Crystal record: Ba2LaLi3O7 (Pmmm)

Ba2LaLi3O7 was derived from Ba2LaCu3O7 (Pmmm) by replacing Cu by Li.

Method
VASP relaxed the cell in PBEsol, with PBE PAW potentials (Li_sv, O, Ba_sv, La), a 520 eV cutoff, Gaussian smearing of 0.1 eV. A copy was also relaxed with the machine-learned potential PET-OMat-S.

Computing times, on virtual CPUs of a shared server
Method | k-points | One run
PBEsol (VASP) | 8×8×3 | 3.6 min on 4 CPUs
PET-OMat-S | n/a | under 1 s on 1 CPU
One run is the wall time to compute the 13-atom cell from scratch, at fixed geometry with those k-points, plus any analysis of its bands, orbitals and charges, which differs between methods.

The density of states is a broadened average over interpolated bands, and can be 20% or more from the value at the Fermi level itself. The orbitals' densities at the program's own Fermi level add up to more than the PBEsol density of states. Two such values in three are over 10% too low, and some by half.

Properties
Formation energy (eV/atom): PBEsol gives −1.971
Volume per atom (Å³): PBEsol gives 13.55, PET-OMat-S gives 14.28
Density of states within 0.4 eV of E_F (states/eV per atom): PBEsol gives 0.91

It has no band gap in PBEsol, and the states at the Fermi level are mainly O p. Local-orbital vdW-DF2 in the program SIESTA disagrees on the formation energy, giving −2.472 eV/atom.

Stability
At 0 K, PET-OMat-S finds it unstable, with imaginary vibration at the zone centre (down to 145i cm⁻¹).

Structure
The crystal is orthorhombic (Pmmm). Its primitive cell in fractional coordinates:
a, b, c = 3.87, 3.901, 11.666 Å; α, β, γ = 90°, 90°, 90°
O 0.5 0.5 0.8414
O 0.5 0 0
O 0.5 0 0.3682
O 0 0.5 0.6317
O 0.5 0.5 0.1586
O 0.5 0 0.6318
O 0 0.5 0.3683
Li 0.5 0.5 0.3294
Li 0.5 0.5 0.6706
Li 0.5 0.5 0
Ba 0 0 0.185
Ba 0 0 0.815
La 0 0 0.5